Relaxed structures: Ru2FeSn

In Ru2FeSn, every Sn atom was replaced by V, Ta or Pb. Each began in the structure of Ru2FeSn, and the atoms and the lattice relaxed within its symmetry.

Ru2FeV (Fm-3m), held on the lattice of Ru2FeSn, spin-polarized, relaxed in PBEsol:
{"group": "Fm-3m", "cell": {"a": 6.148}, "sites": [["Fe", "4a", 0, 0, 0], ["Ru", "8c", 0.25, 0.25, 0.25], ["V", "4b", 0, 0, 0.5]]}
